Relaxed structures: Ti2InGa

In Ti2InGa, every Ti atom was replaced by Mn, Zr or Hf. Each began in the structure of Ti2InGa, and the atoms and the lattice relaxed within its symmetry.

Ti2InGa (P4/mmm), relaxed in optB86b-vdW (VASP):
{"group": "P4/mmm", "cell": {"a": 2.897, "c": 8.125}, "sites": [["Ga", "1d", 0.5, 0.5, 0.5], ["In", "1c", 0.5, 0.5, 0], ["Ti", "2g", 0, 0, 0.2731]]}

Ti2InGa (P4/mmm), relaxed in r2SCAN-L (VASP):
{"group": "P4/mmm", "cell": {"a": 2.908, "c": 8.169}, "sites": [["Ga", "1d", 0.5, 0.5, 0.5], ["In", "1c", 0.5, 0.5, 0], ["Ti", "2g", 0, 0, 0.2739]]}

Ti2InGa (P4/mmm), relaxed in MS2 (VASP):
{"group": "P4/mmm", "cell": {"a": 2.887, "c": 8.143}, "sites": [["Ga", "1d", 0.5, 0.5, 0.5], ["In", "1c", 0.5, 0.5, 0], ["Ti", "2g", 0, 0, 0.2738]]}

Ti2InGa (P4/mmm), relaxed in HSE06 (our DFT code):
{"group": "P4/mmm", "cell": {"a": 2.885, "c": 8.231}, "sites": [["Ga", "1d", 0.5, 0.5, 0.5], ["In", "1c", 0.5, 0.5, 0], ["Ti", "2g", 0, 0, 0.2725]]}

Ti2InGa (P4/mmm), relaxed in HISS (our DFT code):
{"group": "P4/mmm", "cell": {"a": 2.867, "c": 8.254}, "sites": [["Ga", "1d", 0.5, 0.5, 0.5], ["In", "1c", 0.5, 0.5, 0], ["Ti", "2g", 0, 0, 0.2719]]}

Mn2InGa (P4/mmm), spin-polarized, relaxed in MS2 (VASP):
{"group": "P4/mmm", "cell": {"a": 2.796, "c": 7.49}, "sites": [["Ga", "1d", 0.5, 0.5, 0.5], ["In", "1c", 0.5, 0.5, 0], ["Mn", "2g", 0, 0, 0.274]]}

Mn2InGa (P4/mmm), spin-polarized, relaxed in HSE06 (our DFT code):
{"group": "P4/mmm", "cell": {"a": 3.002, "c": 8.116}, "sites": [["Ga", "1d", 0.5, 0.5, 0.5], ["In", "1c", 0.5, 0.5, 0], ["Mn", "2g", 0, 0, 0.2721]]}

Mn2InGa (P4/mmm), spin-polarized, relaxed in HISS (our DFT code):
{"group": "P4/mmm", "cell": {"a": 2.992, "c": 8.328}, "sites": [["Ga", "1d", 0.5, 0.5, 0.5], ["In", "1c", 0.5, 0.5, 0], ["Mn", "2g", 0, 0, 0.2673]]}

Zr2InGa (P4/mmm), relaxed in PBEsol (our DFT code):
{"group": "P4/mmm", "cell": {"a": 3.055, "c": 8.431}, "sites": [["Ga", "1d", 0.5, 0.5, 0.5], ["In", "1c", 0.5, 0.5, 0], ["Zr", "2g", 0, 0, 0.2723]]}

Zr2InGa (P4/mmm), relaxed in r2SCAN-L (VASP):
{"group": "P4/mmm", "cell": {"a": 3.09, "c": 8.526}, "sites": [["Ga", "1d", 0.5, 0.5, 0.5], ["In", "1c", 0.5, 0.5, 0], ["Zr", "2g", 0, 0, 0.2732]]}

Zr2InGa (P4/mmm), relaxed in MS2 (VASP):
{"group": "P4/mmm", "cell": {"a": 3.072, "c": 8.446}, "sites": [["Ga", "1d", 0.5, 0.5, 0.5], ["In", "1c", 0.5, 0.5, 0], ["Zr", "2g", 0, 0, 0.2725]]}

Zr2InGa (P4/mmm), relaxed in HSE06 (our DFT code):
{"group": "P4/mmm", "cell": {"a": 3.071, "c": 8.578}, "sites": [["Ga", "1d", 0.5, 0.5, 0.5], ["In", "1c", 0.5, 0.5, 0], ["Zr", "2g", 0, 0, 0.2726]]}

Zr2InGa (P4/mmm), relaxed in HISS (our DFT code):
{"group": "P4/mmm", "cell": {"a": 3.064, "c": 8.57}, "sites": [["Ga", "1d", 0.5, 0.5, 0.5], ["In", "1c", 0.5, 0.5, 0], ["Zr", "2g", 0, 0, 0.2725]]}

Hf2InGa (P4/mmm), relaxed in PBEsol (our DFT code):
{"group": "P4/mmm", "cell": {"a": 3.026, "c": 8.4}, "sites": [["Ga", "1d", 0.5, 0.5, 0.5], ["Hf", "2g", 0, 0, 0.2735], ["In", "1c", 0.5, 0.5, 0]]}

Hf2InGa (P4/mmm), relaxed in optB86b-vdW (VASP):
{"group": "P4/mmm", "cell": {"a": 3.045, "c": 8.438}, "sites": [["Ga", "1d", 0.5, 0.5, 0.5], ["Hf", "2g", 0, 0, 0.2737], ["In", "1c", 0.5, 0.5, 0]]}

Hf2InGa (P4/mmm), relaxed in r2SCAN-L (VASP):
{"group": "P4/mmm", "cell": {"a": 3.054, "c": 8.467}, "sites": [["Ga", "1d", 0.5, 0.5, 0.5], ["Hf", "2g", 0, 0, 0.2744], ["In", "1c", 0.5, 0.5, 0]]}

Hf2InGa (P4/mmm), relaxed in MS2 (VASP):
{"group": "P4/mmm", "cell": {"a": 3.017, "c": 8.435}, "sites": [["Ga", "1d", 0.5, 0.5, 0.5], ["Hf", "2g", 0, 0, 0.2738], ["In", "1c", 0.5, 0.5, 0]]}

Hf2InGa (P4/mmm), relaxed in HSE06 (our DFT code):
{"group": "P4/mmm", "cell": {"a": 3.045, "c": 8.57}, "sites": [["Ga", "1d", 0.5, 0.5, 0.5], ["Hf", "2g", 0, 0, 0.2727], ["In", "1c", 0.5, 0.5, 0]]}

Hf2InGa (P4/mmm), relaxed in HISS (our DFT code):
{"group": "P4/mmm", "cell": {"a": 3.036, "c": 8.548}, "sites": [["Ga", "1d", 0.5, 0.5, 0.5], ["Hf", "2g", 0, 0, 0.2725], ["In", "1c", 0.5, 0.5, 0]]}

Hf2InGa (P4/mmm), relaxed in WC (SIESTA):
{"group": "P4/mmm", "cell": {"a": 3.036, "c": 8.428}, "sites": [["Ga", "1d", 0.5, 0.5, 0.5], ["Hf", "2g", 0, 0, 0.2738], ["In", "1c", 0.5, 0.5, 0]]}

Mn2InGa (P4/mmm), held on the lattice of Ti2InGa, spin-polarized, relaxed in r2SCAN (our DFT code):
{"group": "P4/mmm", "cell": {"a": 2.9, "c": 8.172}, "sites": [["Ga", "1d", 0.5, 0.5, 0.5], ["In", "1c", 0.5, 0.5, 0], ["Mn", "2g", 0, 0, 0.2744]]}

Mn2InGa (P4/mmm), held on the lattice of Ti2InGa, spin-polarized, relaxed in PBEsol (our DFT code):
{"group": "P4/mmm", "cell": {"a": 2.881, "c": 8.076}, "sites": [["Ga", "1d", 0.5, 0.5, 0.5], ["In", "1c", 0.5, 0.5, 0], ["Mn", "2g", 0, 0, 0.2778]]}

Mn2InGa (P4/mmm), held on the lattice of Ti2InGa, spin-polarized, relaxed in r2SCAN-L (VASP):
{"group": "P4/mmm", "cell": {"a": 2.908, "c": 8.169}, "sites": [["Ga", "1d", 0.5, 0.5, 0.5], ["In", "1c", 0.5, 0.5, 0], ["Mn", "2g", 0, 0, 0.2745]]}

Mn2InGa (P4/mmm), held on the lattice of Ti2InGa, spin-polarized, relaxed in MS2 (VASP):
{"group": "P4/mmm", "cell": {"a": 2.887, "c": 8.144}, "sites": [["Ga", "1d", 0.5, 0.5, 0.5], ["In", "1c", 0.5, 0.5, 0], ["Mn", "2g", 0, 0, 0.2736]]}

Mn2InGa (P4/mmm), held on the lattice of Ti2InGa, spin-polarized, relaxed in HSE06 (our DFT code):
{"group": "P4/mmm", "cell": {"a": 2.885, "c": 8.231}, "sites": [["Ga", "1d", 0.5, 0.5, 0.5], ["In", "1c", 0.5, 0.5, 0], ["Mn", "2g", 0, 0, 0.2702]]}

Mn2InGa (P4/mmm), held on the lattice of Ti2InGa, spin-polarized, relaxed in HISS (our DFT code):
{"group": "P4/mmm", "cell": {"a": 2.867, "c": 8.254}, "sites": [["Ga", "1d", 0.5, 0.5, 0.5], ["In", "1c", 0.5, 0.5, 0], ["Mn", "2g", 0, 0, 0.2683]]}
